Relaxed structures: Ag2CuSn

Biaxial strain was applied to Ag2CuSn in the (100) plane. Positive strain is tensile. Indices refer to the conventional cell of the ordered crystal (P21/m). The atoms and the rest of the lattice relaxed, so that the only stress is the imposed one.

Ag2CuSn (P21/m), +1.5% biaxial strain in the (100) plane, relaxed in LDA (VASP):
{"group": "P2_1/m", "cell": {"a": 4.749, "b": 4.554, "c": 6.073, "beta": 90.11}, "sites": [["Ag", "2e", 0.1836, 0.75, 0], ["Ag", "2e", 0.3139, 0.25, 0.7365], ["Cu", "2e", 0.1611, 0.75, 0.4996], ["Sn", "2e", 0.3132, 0.25, 0.2702]]}

Ag2CuSn (P21/m), +3% biaxial strain in the (100) plane, relaxed in LDA (VASP):
{"group": "P2_1/m", "cell": {"a": 4.659, "b": 4.622, "c": 6.163, "beta": 90.13}, "sites": [["Ag", "2e", 0.1868, 0.25, 0.0005], ["Ag", "2e", 0.3124, 0.75, 0.2659], ["Cu", "2e", 0.169, 0.25, 0.5009], ["Sn", "2e", 0.3082, 0.75, 0.7299]]}

Ag2CuSn (P21/m), +4.5% biaxial strain in the (100) plane, relaxed in LDA (VASP):
{"group": "P2_1/m", "cell": {"a": 4.567, "b": 4.689, "c": 6.253, "beta": 90.15}, "sites": [["Ag", "2e", 0.1927, 0.75, 0.0001], ["Ag", "2e", 0.307, 0.25, 0.2681], ["Cu", "2e", 0.1796, 0.75, 0.5004], ["Sn", "2e", 0.3016, 0.25, 0.7298]]}

Ag2CuSn (P21/m), +4.5% biaxial strain in the (100) plane, other dimensions held, relaxed in LDA (VASP):
{"group": "P2_1/m", "cell": {"a": 4.839, "b": 4.689, "c": 6.253, "beta": 90.43}, "sites": [["Ag", "2e", 0.181, 0.75, 0.9999], ["Ag", "2e", 0.3135, 0.25, 0.7358], ["Cu", "2e", 0.157, 0.75, 0.5014], ["Sn", "2e", 0.3144, 0.25, 0.2715]]}
